Relaxed structures: Hf3FeRh2

In Hf3FeRh2, every Fe atom was replaced by Ni or Ru. Each began in the structure of Hf3FeRh2, and the atoms and the lattice relaxed within its symmetry.

Hf3FeRh2 (P4/mmm), spin-polarized, relaxed in PBEsol (Quantum ESPRESSO):
{"group": "P4/mmm", "cell": {"a": 3.111, "c": 10.011}, "sites": [["Fe", "1d", 0.5, 0.5, 0.5], ["Hf", "1a", 0, 0, 0], ["Hf", "2g", 0, 0, 0.3455], ["Rh", "2h", 0.5, 0.5, 0.1727]]}

Hf3FeRh2 (P4/mmm), spin-polarized, relaxed in optB86b-vdW (VASP):
{"group": "P4/mmm", "cell": {"a": 3.127, "c": 10.053}, "sites": [["Fe", "1d", 0.5, 0.5, 0.5], ["Hf", "1a", 0, 0, 0], ["Hf", "2g", 0, 0, 0.3456], ["Rh", "2h", 0.5, 0.5, 0.1725]]}

Hf3FeRh2 (P4/mmm), spin-polarized, relaxed in r2SCAN (GPAW) (doubtful):
{"group": "P4/mmm", "cell": {"a": 3.232, "c": 9.7}, "sites": [["Fe", "1d", 0.5, 0.5, 0.5], ["Hf", "1a", 0, 0, 0], ["Hf", "2g", 0, 0, 0.3413], ["Rh", "2h", 0.5, 0.5, 0.1645]]}

Hf3NiRh2 (P4/mmm), unstable to distortion according to a learned potential, relaxed in optB86b-vdW (VASP):
{"group": "P4/mmm", "cell": {"a": 3.215, "c": 9.66}, "sites": [["Hf", "1a", 0, 0, 0], ["Hf", "2g", 0, 0, 0.3392], ["Ni", "1d", 0.5, 0.5, 0.5], ["Rh", "2h", 0.5, 0.5, 0.1671]]}

Hf3NiRh2 (P4/mmm), unstable to distortion according to a learned potential, relaxed in r2SCAN (GPAW):
{"group": "P4/mmm", "cell": {"a": 3.226, "c": 9.72}, "sites": [["Hf", "1a", 0, 0, 0], ["Hf", "2g", 0, 0, 0.3397], ["Ni", "1d", 0.5, 0.5, 0.5], ["Rh", "2h", 0.5, 0.5, 0.1674]]}

Hf3RuRh2 (P4/mmm), relaxed in optB86b-vdW (VASP):
{"group": "P4/mmm", "cell": {"a": 3.251, "c": 9.627}, "sites": [["Hf", "1a", 0, 0, 0], ["Hf", "2g", 0, 0, 0.3339], ["Rh", "2h", 0.5, 0.5, 0.166], ["Ru", "1d", 0.5, 0.5, 0.5]]}

Hf3RuRh2 (P4/mmm), relaxed in r2SCAN (GPAW):
{"group": "P4/mmm", "cell": {"a": 3.27, "c": 9.644}, "sites": [["Hf", "1a", 0, 0, 0], ["Hf", "2g", 0, 0, 0.3338], ["Rh", "2h", 0.5, 0.5, 0.1658], ["Ru", "1d", 0.5, 0.5, 0.5]]}
